Relaxed structures: SrPd2GaAl

In SrPd2GaAl, every Ga atom was replaced by Zn or Cd. Each began in the structure of SrPd2GaAl, and the atoms and the lattice relaxed within its symmetry.

SrPd2GaAl (I-4m2), relaxed in LDA (Quantum ESPRESSO):
{"group": "I-4m2", "cell": {"a": 4.178, "c": 10.937}, "sites": [["Al", "2c", 0, 0.5, 0.25], ["Ga", "2d", 0, 0.5, 0.75], ["Pd", "4e", 0, 0, 0.3757], ["Sr", "2a", 0, 0, 0]]}

SrPd2GaAl (I-4m2), relaxed in rSCAN (VASP):
{"group": "I-4m2", "cell": {"a": 4.256, "c": 11.145}, "sites": [["Al", "2c", 0, 0.5, 0.25], ["Ga", "2d", 0, 0.5, 0.75], ["Pd", "4e", 0, 0, 0.3734], ["Sr", "2a", 0, 0, 0]]}

SrPd2GaAl (I-4m2), relaxed in TM (VASP):
{"group": "I-4m2", "cell": {"a": 4.229, "c": 11.067}, "sites": [["Al", "2c", 0, 0.5, 0.25], ["Ga", "2d", 0, 0.5, 0.75], ["Pd", "4e", 0, 0, 0.3754], ["Sr", "2a", 0, 0, 0]]}

SrPd2GaAl (I-4m2), relaxed in HSE06 (our DFT code):
{"group": "I-4m2", "cell": {"a": 4.256, "c": 11.265}, "sites": [["Al", "2c", 0, 0.5, 0.25], ["Ga", "2d", 0, 0.5, 0.75], ["Pd", "4e", 0, 0, 0.3728], ["Sr", "2a", 0, 0, 0]]}

SrPd2ZnAl (I-4m2), relaxed in LDA (Quantum ESPRESSO) (doubtful: the k-mesh, or the interpolation on it, may be too coarse):
{"group": "I-4m2", "cell": {"a": 4.111, "c": 11.137}, "sites": [["Al", "2c", 0, 0.5, 0.25], ["Pd", "4e", 0, 0, 0.3785], ["Sr", "2a", 0, 0, 0], ["Zn", "2d", 0, 0.5, 0.75]]}

SrPd2ZnAl (I-4m2), relaxed in rSCAN (VASP) (doubtful: the k-mesh, or the interpolation on it, may be too coarse):
{"group": "I-4m2", "cell": {"a": 4.217, "c": 11.25}, "sites": [["Al", "2c", 0, 0.5, 0.25], ["Pd", "4e", 0, 0, 0.3759], ["Sr", "2a", 0, 0, 0], ["Zn", "2d", 0, 0.5, 0.75]]}

SrPd2ZnAl (I-4m2), relaxed in TM (VASP) (doubtful: the k-mesh, or the interpolation on it, may be too coarse):
{"group": "I-4m2", "cell": {"a": 4.185, "c": 11.203}, "sites": [["Al", "2c", 0, 0.5, 0.25], ["Pd", "4e", 0, 0, 0.3777], ["Sr", "2a", 0, 0, 0], ["Zn", "2d", 0, 0.5, 0.75]]}

SrPd2ZnAl (I-4m2), relaxed in HSE06 (our DFT code) (doubtful: the k-mesh, or the interpolation on it, may be too coarse):
{"group": "I-4m2", "cell": {"a": 4.278, "c": 11.118}, "sites": [["Al", "2c", 0, 0.5, 0.25], ["Pd", "4e", 0, 0, 0.3744], ["Sr", "2a", 0, 0, 0], ["Zn", "2d", 0, 0.5, 0.75]]}

SrPd2CdAl (I-4m2), relaxed in PBEsol (our DFT code) (doubtful: the k-mesh, or the interpolation on it, may be too coarse):
{"group": "I-4m2", "cell": {"a": 4.26, "c": 11.569}, "sites": [["Al", "2c", 0, 0.5, 0.25], ["Cd", "2d", 0, 0.5, 0.75], ["Pd", "4e", 0, 0, 0.3843], ["Sr", "2a", 0, 0, 0]]}

SrPd2CdAl (I-4m2), relaxed in LDA (Quantum ESPRESSO) (doubtful: the k-mesh, or the interpolation on it, may be too coarse):
{"group": "I-4m2", "cell": {"a": 4.192, "c": 11.502}, "sites": [["Al", "2c", 0, 0.5, 0.25], ["Cd", "2d", 0, 0.5, 0.75], ["Pd", "4e", 0, 0, 0.3852], ["Sr", "2a", 0, 0, 0]]}

SrPd2CdAl (I-4m2), relaxed in rSCAN (VASP) (doubtful: the k-mesh, or the interpolation on it, may be too coarse):
{"group": "I-4m2", "cell": {"a": 4.323, "c": 11.573}, "sites": [["Al", "2c", 0, 0.5, 0.25], ["Cd", "2d", 0, 0.5, 0.75], ["Pd", "4e", 0, 0, 0.3828], ["Sr", "2a", 0, 0, 0]]}

SrPd2CdAl (I-4m2), relaxed in TM (VASP) (doubtful: the k-mesh, or the interpolation on it, may be too coarse):
{"group": "I-4m2", "cell": {"a": 4.269, "c": 11.622}, "sites": [["Al", "2c", 0, 0.5, 0.25], ["Cd", "2d", 0, 0.5, 0.75], ["Pd", "4e", 0, 0, 0.3847], ["Sr", "2a", 0, 0, 0]]}

SrPd2CdAl (I-4m2), relaxed in HSE06 (our DFT code) (doubtful: the k-mesh, or the interpolation on it, may be too coarse):
{"group": "I-4m2", "cell": {"a": 4.366, "c": 11.489}, "sites": [["Al", "2c", 0, 0.5, 0.25], ["Cd", "2d", 0, 0.5, 0.75], ["Pd", "4e", 0, 0, 0.3811], ["Sr", "2a", 0, 0, 0]]}

SrPd2CdAl (I-4m2), held on the lattice of SrPd2GaAl, relaxed in r2SCAN (our DFT code):
{"group": "I-4m2", "cell": {"a": 4.254, "c": 11.157}, "sites": [["Al", "2c", 0, 0.5, 0.25], ["Cd", "2d", 0, 0.5, 0.75], ["Pd", "4e", 0, 0, 0.3831], ["Sr", "2a", 0, 0, 0]]}

SrPd2CdAl (I-4m2), held on the lattice of SrPd2GaAl, relaxed in PBEsol (our DFT code):
{"group": "I-4m2", "cell": {"a": 4.224, "c": 11.054}, "sites": [["Al", "2c", 0, 0.5, 0.25], ["Cd", "2d", 0, 0.5, 0.75], ["Pd", "4e", 0, 0, 0.3837], ["Sr", "2a", 0, 0, 0]]}

SrPd2CdAl (I-4m2), held on the lattice of SrPd2GaAl, relaxed in LDA (Quantum ESPRESSO):
{"group": "I-4m2", "cell": {"a": 4.178, "c": 10.938}, "sites": [["Al", "2c", 0, 0.5, 0.25], ["Cd", "2d", 0, 0.5, 0.75], ["Pd", "4e", 0, 0, 0.384], ["Sr", "2a", 0, 0, 0]]}

SrPd2CdAl (I-4m2), held on the lattice of SrPd2GaAl, relaxed in rSCAN (VASP):
{"group": "I-4m2", "cell": {"a": 4.256, "c": 11.145}, "sites": [["Al", "2c", 0, 0.5, 0.25], ["Cd", "2d", 0, 0.5, 0.75], ["Pd", "4e", 0, 0, 0.3833], ["Sr", "2a", 0, 0, 0]]}

SrPd2CdAl (I-4m2), held on the lattice of SrPd2GaAl, relaxed in TM (VASP):
{"group": "I-4m2", "cell": {"a": 4.228, "c": 11.072}, "sites": [["Al", "2c", 0, 0.5, 0.25], ["Cd", "2d", 0, 0.5, 0.75], ["Pd", "4e", 0, 0, 0.3841], ["Sr", "2a", 0, 0, 0]]}

SrPd2CdAl (I-4m2), held on the lattice of SrPd2GaAl, relaxed in HSE06 (our DFT code):
{"group": "I-4m2", "cell": {"a": 4.257, "c": 11.26}, "sites": [["Al", "2c", 0, 0.5, 0.25], ["Cd", "2d", 0, 0.5, 0.75], ["Pd", "4e", 0, 0, 0.3831], ["Sr", "2a", 0, 0, 0]]}
